Relaxed structures: MgSn2Sb2

In MgSn2Sb2, every Sb atom was replaced by P, As or Bi. Each began in the structure of MgSn2Sb2, and the atoms and the lattice relaxed within its symmetry.

MgSn2Sb2 (Cmc21), relaxed in PBEsol (VASP):
{"group": "Cmc2_1", "cell": {"a": 4.689, "b": 17.351, "c": 6.751}, "sites": [["Mg", "4a", 0, 0.0965, 0.9924], ["Sb", "4a", 0, 0.0751, 0.423], ["Sb", "4a", 0, 0.3126, 0.3859], ["Sn", "4a", 0, 0.3074, 0.8359], ["Sn", "4a", 0, 0.4781, 0.2074]]}

MgSn2As2 (Cmc21), relaxed in PBEsol (VASP):
{"group": "Cmc2_1", "cell": {"a": 4.387, "b": 16.227, "c": 6.798}, "sites": [["As", "4a", 0, 0.0648, 0.4001], ["As", "4a", 0, 0.3154, 0.4091], ["Mg", "4a", 0, 0.0988, 0.0123], ["Sn", "4a", 0, 0.3086, 0.8375], ["Sn", "4a", 0, 0.464, 0.1855]]}

MgSn2Bi2 (Cmc21), relaxed in PBEsol (VASP):
{"group": "Cmc2_1", "cell": {"a": 5.549, "b": 16.492, "c": 6.11}, "sites": [["Bi", "4a", 0, 0.0984, 0.125], ["Bi", "4a", 0, 0.3142, 0.1351], ["Mg", "4a", 0, 0.0923, 0.6239], ["Sn", "4a", 0, 0.2891, 0.635], ["Sn", "4a", 0, 0.4927, 0.6365]]}

MgSn2As2 (Cmc21), held on the lattice of MgSn2Sb2, relaxed in PBEsol (VASP):
{"group": "Cmc2_1", "cell": {"a": 4.69, "b": 17.351, "c": 6.75}, "sites": [["As", "4a", 0, 0.0658, 0.0956], ["As", "4a", 0, 0.3282, 0.0847], ["Mg", "4a", 0, 0.0967, 0.4941], ["Sn", "4a", 0, 0.3216, 0.6661], ["Sn", "4a", 0, 0.4652, 0.3149]]}
